Relaxed structures: HfTaN2

One point defect at a time was put into HfTaN2: N vacancy; Hf vacancy; H interstitial. The perfect cell has 36 atoms. Its lattice was held, and the atoms relaxed.

A neutral Hf vacancy in HfTaN2 (P-6m2), 36-atom cell, relaxed in PBE (VASP):
{"group": "R3m", "cell": {"a": 9.13, "c": 16.714}, "sites": [["Hf", "3a", 0, 0, 0.6101], ["Hf", "3a", 0, 0, 0.9444], ["Hf", "18c", 0.0103, 0.337, 0.9446], ["N", "9b", 0.2183, 0.4365, 0.0324], ["N", "9b", 0.2184, 0.4367, 0.8573], ["N", "9b", 0.2204, 0.4408, 0.5254], ["N", "9b", 0.2211, 0.4422, 0.3619], ["N", "9b", 0.2215, 0.443, 0.6968], ["N", "9b", 0.222, 0.111, 0.5262], ["Ta", "9b", 0.1096, 0.2192, 0.1144], ["Ta", "9b", 0.1098, 0.2196, 0.4424], ["Ta", "9b", 0.1104, 0.2207, 0.7766]]}

A neutral H interstitial in HfTaN2 (P-6m2), 36-atom cell, relaxed in PBE (VASP):
{"group": "R3m", "cell": {"a": 9.13, "c": 16.714}, "sites": [["H", "3a", 0, 0, 0.0542], ["Hf", "9b", 0.2195, 0.4389, 0.7209], ["Hf", "9b", 0.2211, 0.4422, 0.0545], ["Hf", "9b", 0.2213, 0.4427, 0.3877], ["N", "9b", 0.1102, 0.5551, 0.6341], ["N", "9b", 0.1103, 0.5552, 0.8078], ["N", "9b", 0.1108, 0.5554, 0.4736], ["N", "9b", 0.1109, 0.2219, 0.4739], ["N", "9b", 0.1109, 0.5555, 0.3016], ["N", "9b", 0.111, 0.222, 0.302], ["Ta", "3a", 0, 0, 0.2219], ["Ta", "3a", 0, 0, 0.5549], ["Ta", "3a", 0, 0, 0.8863], ["Ta", "18c", 0.0003, 0.3334, 0.2211]]}
